InB4N3P2 (R3m)

This crystal was derived from AlB4N3P2 (R3m; itself made from BN by substitution) by replacing Al by In.

VASP relaxed the cell in r2SCAN, with PBE PAW potentials (B, N, P, In_d), a 520 eV cutoff, Gaussian smearing of 0.1 eV. A copy was also relaxed with PBEsol (VASP) and the machine-learned potential PET-MAD-S 1.6.

Computing times, on virtual CPUs of a shared Intel Xeon server
Method | k-points | One run
r2SCAN (VASP) | 12×12×12 | 4.2 min on 4 CPUs
PBEsol (VASP) | 12×12×12 | 4.8 min on 1 CPU
TM (VASP) | 12×12×12 | 4.9 min on 2 CPUs
revTPSS (VASP) | 12×12×12 | 7.8 min on 2 CPUs
HSE06 (VASP) | 7×7×7 | 52 min on 16 CPUs
PET-MAD-S 1.6 | n/a | under 1 s on 1 CPU
One run is the wall time to compute the 10-atom cell from scratch, at fixed geometry with those k-points, plus any analysis of its bands, orbitals and charges, which differs between methods.

A machine-learned potential finds that this structure, once disturbed, distorts and gains at least 214 meV per atom. The formation energy's elemental references include orthorhombic P. Optical values are for the mean permittivity over polarisations, from direct transitions, broadened by 0.1 eV or more, and lack excitons, local fields and phonons. They have a k-mesh of their own (16×16×16), which can leave them a few per cent off. In tests on transparent crystals, the index at 589 nm was typically 11% too high in PBEsol and 6% too high in r2SCAN. In tests on known crystals, the index and extinction at 193 nm were typically 0.1 off, and at times 0.6.

Formation energy (eV/atom): r2SCAN gives −0.159, PBEsol gives −0.158, PET-MAD-S 1.6 gives −0.173
Volume per atom (Å³): r2SCAN gives 10.10, PBEsol gives 9.98, PET-MAD-S 1.6 gives 10.05
Reflectance at 589 nm (%): r2SCAN gives 21.2, PBEsol gives 22.0
Refractive index at 589 nm: r2SCAN gives 2.69, PBEsol gives 2.73
Extinction coefficient at 193 nm: r2SCAN gives 1.49, PBEsol gives 1.99

It has no band gap in r2SCAN. The tight-binding model GFN1-xTB has no result, as it relaxes the crystal to another structure.

At 0 K, PET-MAD-S 1.6 finds it unstable, with imaginary vibration in a supercell of 40 atoms (down to 213i cm⁻¹).

The crystal is trigonal (R3m). Its primitive cell in extended XYZ format, in Å:
10
Lattice="3.0434 0 0 -1.5217 -2.6357 0 0 1.7571 -12.5929" pbc="T T T"
B 1.522 -0.879 -12.312
B 1.522 -0.879 -4.96
B 0 0 -7.662
B 1.522 0.879 -10.288
N 0 -1.757 -0.212
N 1.522 -0.879 -3.443
N 1.522 -0.879 -10.797
In 0 -1.757 -2.377
P 0 0 -5.715
P 1.522 0.879 -8.346